Relaxed structures: W2MoVTe8

In W2MoVTe8, one Te atom in 24 (site 3 of 8) was replaced by Sb or Bi. All runs used one cell of 36 atoms, in which the atoms and the lattice relaxed.

Sb substituting for Te (site 3 of 8) in W2MoVTe8 (P3m1), 1 in 24, spin-polarized, relaxed in r2SCAN+rVV10:
{"group": "P31m", "cell": {"a": 6.173, "c": 28.252}, "sites": [["Mo", "1a", 0, 0, 0.1249], ["Mo", "2b", "1/3", "2/3", 0.1243], ["Sb", "1a", 0, 0, 0.8227], ["Te", "1a", 0, 0, 0.3115], ["Te", "1a", 0, 0, 0.4383], ["Te", "1a", 0, 0, 0.9245], ["Te", "2b", "1/3", "2/3", 0.3116], ["Te", "2b", "1/3", "2/3", 0.4383], ["Te", "2b", "1/3", "2/3", 0.8098], ["Te", "2b", "1/3", "2/3", 0.9407], ["Te", "3c", 0, 0.666, 0.1877], ["Te", "3c", 0, 0.666, 0.5623], ["Te", "3c", 0, 0.6682, 0.0613], ["Te", "3c", 0, 0.6682, 0.689], ["V", "3c", 0, 0.6208, 0.8752], ["W", "1a", 0, 0, 0.6253], ["W", "2b", "1/3", "2/3", 0.6258], ["W", "3c", 0, 0.6668, 0.3749]]}

Sb substituting for Te (site 3 of 8) in W2MoVTe8 (P3m1), 1 in 24, spin-polarized, relaxed in rVV10 (doubtful):
{"group": "P31m", "cell": {"a": 6.265, "c": 28.023}, "sites": [["Mo", "1a", 0, 0, 0.1222], ["Mo", "2b", "1/3", "2/3", 0.1219], ["Sb", "1a", 0, 0, 0.8135], ["Te", "1a", 0, 0, 0.31], ["Te", "1a", 0, 0, 0.4402], ["Te", "1a", 0, 0, 0.9335], ["Te", "2b", "1/3", "2/3", 0.3101], ["Te", "2b", "1/3", "2/3", 0.4402], ["Te", "2b", "1/3", "2/3", 0.8111], ["Te", "2b", "1/3", "2/3", 0.9384], ["Te", "3c", 0, 0.666, 0.5634], ["Te", "3c", 0, 0.6662, 0.1869], ["Te", "3c", 0, 0.6678, 0.0572], ["Te", "3c", 0, 0.6687, 0.6934], ["V", "3c", 0, 0.6556, 0.8745], ["W", "1a", 0, 0, 0.6282], ["W", "2b", "1/3", "2/3", 0.6287], ["W", "3c", 0, 0.6668, 0.3751]]}

Bi substituting for Te (site 3 of 8) in W2MoVTe8 (P3m1), 1 in 24, spin-polarized, relaxed in r2SCAN+rVV10:
{"group": "P31m", "cell": {"a": 6.138, "c": 28.482}, "sites": [["Bi", "1a", 0, 0, 0.8066], ["Mo", "1a", 0, 0, 0.1255], ["Mo", "2b", "1/3", "2/3", 0.1254], ["Te", "1a", 0, 0, 0.3114], ["Te", "1a", 0, 0, 0.4377], ["Te", "1a", 0, 0, 0.9378], ["Te", "2b", "1/3", "2/3", 0.3114], ["Te", "2b", "1/3", "2/3", 0.4377], ["Te", "2b", "1/3", "2/3", 0.8136], ["Te", "2b", "1/3", "2/3", 0.9396], ["Te", "3c", 0, 0.6664, 0.687], ["Te", "3c", 0, 0.6666, 0.1884], ["Te", "3c", 0, 0.6668, 0.5608], ["Te", "3c", 0, 0.6669, 0.0624], ["V", "3c", 0, 0.6644, 0.8781], ["W", "1a", 0, 0, 0.624], ["W", "2b", "1/3", "2/3", 0.6239], ["W", "3c", 0, 0.6667, 0.3746]]}

Bi substituting for Te (site 3 of 8) in W2MoVTe8 (P3m1), 1 in 24, spin-polarized, relaxed in rVV10:
{"group": "P31m", "cell": {"a": 6.239, "c": 28.46}, "sites": [["Bi", "1a", 0, 0, 0.8067], ["Mo", "1a", 0, 0, 0.1246], ["Mo", "2b", "1/3", "2/3", 0.1244], ["Te", "1a", 0, 0, 0.3102], ["Te", "1a", 0, 0, 0.4388], ["Te", "1a", 0, 0, 0.9378], ["Te", "2b", "1/3", "2/3", 0.3102], ["Te", "2b", "1/3", "2/3", 0.4387], ["Te", "2b", "1/3", "2/3", 0.8135], ["Te", "2b", "1/3", "2/3", 0.9404], ["Te", "3c", 0, 0.6665, 0.1886], ["Te", "3c", 0, 0.6666, 0.689], ["Te", "3c", 0, 0.6668, 0.5605], ["Te", "3c", 0, 0.6671, 0.0604], ["V", "3c", 0, 0.6618, 0.8781], ["W", "1a", 0, 0, 0.6248], ["W", "2b", "1/3", "2/3", 0.6247], ["W", "3c", 0, 0.6668, 0.3745]]}
